Ni6GaSn (P-6m2)

The starting structure is that of Cu3Sn (P6_3/mmc), with Cu replaced by Ni and half of the Sn replaced by Ga in one ordered arrangement.

Method
GPAW relaxed the cell in PBE, with GPAW's PBE PAW data sets, plane waves to 600 eV, Gaussian smearing of 0.1 eV. A copy was also relaxed with the machine-learned potential SevenNet-l3i5 and LDA (VASP).

Computing times, on virtual CPUs of a shared server
Method | k-points | One run
PBE (GPAW) | 8×8×9 | 2.8 min on 4 CPUs
LDA (VASP) | 8×8×9 | not given
r2SCAN (VASP) | 8×8×9 | not given
SevenNet-l3i5 | n/a | 1.2 s on 1 CPU
One run is the wall time to compute the 8-atom cell from scratch, at fixed geometry with those k-points, plus any analysis of its bands, orbitals and charges, which differs between methods.

The density of states is a broadened average over interpolated bands, and can be 20% or more from the value at the Fermi level itself. The orbitals' densities at the program's own Fermi level add up to more than the PBE density of states. Two such values in three are over 10% too low, and some by half. The properties listed below are for a state with no moment on Ni.

Structure
data_Ni6GaSn
_symmetry_space_group_name_H-M 'P-6m2'
_symmetry_Int_Tables_number 187
_cell_length_a 5.214
_cell_length_b 5.214
_cell_length_c 4.17
_cell_angle_alpha 90
_cell_angle_beta 90
_cell_angle_gamma 120
loop_
_atom_site_label
_atom_site_fract_x
_atom_site_fract_y
_atom_site_fract_z
Ni1 0.0037 0.5018 0.5
Ni2 0.1744 0.3488 0
Ga1 0.6667 0.3333 0
Sn1 0 0 0.5

Properties
Formation energy (eV/atom): PBE gives −0.217, SevenNet-l3i5 gives −0.240, LDA gives −0.276
Volume per atom (Å³): PBE gives 12.27, SevenNet-l3i5 gives 12.21, LDA gives 11.39
Bulk modulus (GPa): SevenNet-l3i5 gives 173
Density of states at E_F (states/eV per atom): PBE gives 0.84, LDA gives 0.73

It has no band gap in PBE, and the states at the Fermi level are mainly Ni d.

Stability
At 0 K, SevenNet-l3i5 finds no imaginary vibration in a supercell of 64 atoms.